Relaxed structures: GeSiC

Hydrostatic pressure was applied to GeSiC. The atoms and the lattice relaxed at each pressure.

GeSiC (Ima2), unstable to distortion according to a learned potential, relaxed in r2SCAN+D3(BJ):
{"group": "Ima2", "cell": {"a": 2.572, "b": 5.284, "c": 11.861}, "sites": [["C", "4b", 0.25, 0.5768, 0.5946], ["Ge", "4b", 0.25, 0.7341, 0.9345], ["Si", "4b", 0.25, 0.6957, 0.2209]]}

GeSiC (Ima2), at 1.5 GPa, relaxed in r2SCAN:
{"group": "Ima2", "cell": {"a": 2.573, "b": 5.292, "c": 11.867}, "sites": [["C", "4b", 0.25, 0.0767, 0.5947], ["Ge", "4b", 0.25, 0.2343, 0.9345], ["Si", "4b", 0.25, 0.1956, 0.2208]]}

GeSiC (Ima2), at 1.5 GPa, relaxed in PBEsol:
{"group": "Ima2", "cell": {"a": 2.566, "b": 5.231, "c": 11.892}, "sites": [["C", "4b", 0.25, 0.5765, 0.593], ["Ge", "4b", 0.25, 0.734, 0.9347], ["Si", "4b", 0.25, 0.7016, 0.2223]]}

GeSiC (Ima2), at 1.5 GPa, relaxed in r2SCAN+D3(BJ):
{"group": "Ima2", "cell": {"a": 2.567, "b": 5.241, "c": 11.821}, "sites": [["C", "4b", 0.25, 0.0777, 0.5941], ["Ge", "4b", 0.25, 0.2331, 0.9345], ["Si", "4b", 0.25, 0.1965, 0.2214]]}

GeSiC (Ima2), at 1.5 GPa, relaxed in HSE06:
{"group": "Ima2", "cell": {"a": 2.57, "b": 5.218, "c": 11.88}, "sites": [["C", "4b", 0.25, 0.0779, 0.5941], ["Ge", "4b", 0.25, 0.237, 0.9344], ["Si", "4b", 0.25, 0.1975, 0.2215]]}

GeSiC (Ima2), at 3 GPa, relaxed in r2SCAN:
{"group": "Ima2", "cell": {"a": 2.568, "b": 5.25, "c": 11.828}, "sites": [["C", "4b", 0.25, 0.0775, 0.5942], ["Ge", "4b", 0.25, 0.2333, 0.9345], ["Si", "4b", 0.25, 0.1963, 0.2213]]}

GeSiC (Ima2), at 3 GPa, relaxed in PBEsol:
{"group": "Ima2", "cell": {"a": 2.561, "b": 5.177, "c": 11.873}, "sites": [["C", "4b", 0.25, 0.5776, 0.5923], ["Ge", "4b", 0.25, 0.7334, 0.9347], ["Si", "4b", 0.25, 0.7032, 0.223]]}

GeSiC (Ima2), at 3 GPa, relaxed in r2SCAN+D3(BJ):
{"group": "Ima2", "cell": {"a": 2.562, "b": 5.2, "c": 11.784}, "sites": [["C", "4b", 0.25, 0.0785, 0.5936], ["Ge", "4b", 0.25, 0.2323, 0.9345], ["Si", "4b", 0.25, 0.1971, 0.222]]}

GeSiC (Ima2), at 3 GPa, relaxed in HSE06:
{"group": "Ima2", "cell": {"a": 2.571, "b": 5.16, "c": 11.84}, "sites": [["C", "4b", 0.25, 0.079, 0.5932], ["Ge", "4b", 0.25, 0.2352, 0.9344], ["Si", "4b", 0.25, 0.1993, 0.2224]]}

GeSiC (Ima2), at 4.5 GPa, relaxed in r2SCAN:
{"group": "Ima2", "cell": {"a": 2.563, "b": 5.209, "c": 11.793}, "sites": [["C", "4b", 0.25, 0.5783, 0.5937], ["Ge", "4b", 0.25, 0.7325, 0.9345], ["Si", "4b", 0.25, 0.697, 0.2218]]}

GeSiC (Ima2), at 4.5 GPa, relaxed in PBEsol:
{"group": "Ima2", "cell": {"a": 2.556, "b": 5.12, "c": 11.864}, "sites": [["C", "4b", 0.25, 0.5788, 0.5916], ["Ge", "4b", 0.25, 0.7329, 0.9346], ["Si", "4b", 0.25, 0.7052, 0.2238]]}

GeSiC (Ima2), at 4.5 GPa, relaxed in r2SCAN+D3(BJ):
{"group": "Ima2", "cell": {"a": 2.558, "b": 5.16, "c": 11.751}, "sites": [["C", "4b", 0.25, 0.0793, 0.5931], ["Ge", "4b", 0.25, 0.2316, 0.9344], ["Si", "4b", 0.25, 0.1979, 0.2225]]}

GeSiC (Ima2), at 4.5 GPa, relaxed in HSE06:
{"group": "Ima2", "cell": {"a": 2.568, "b": 5.117, "c": 11.807}, "sites": [["C", "4b", 0.25, 0.0798, 0.5926], ["Ge", "4b", 0.25, 0.234, 0.9344], ["Si", "4b", 0.25, 0.2007, 0.223]]}
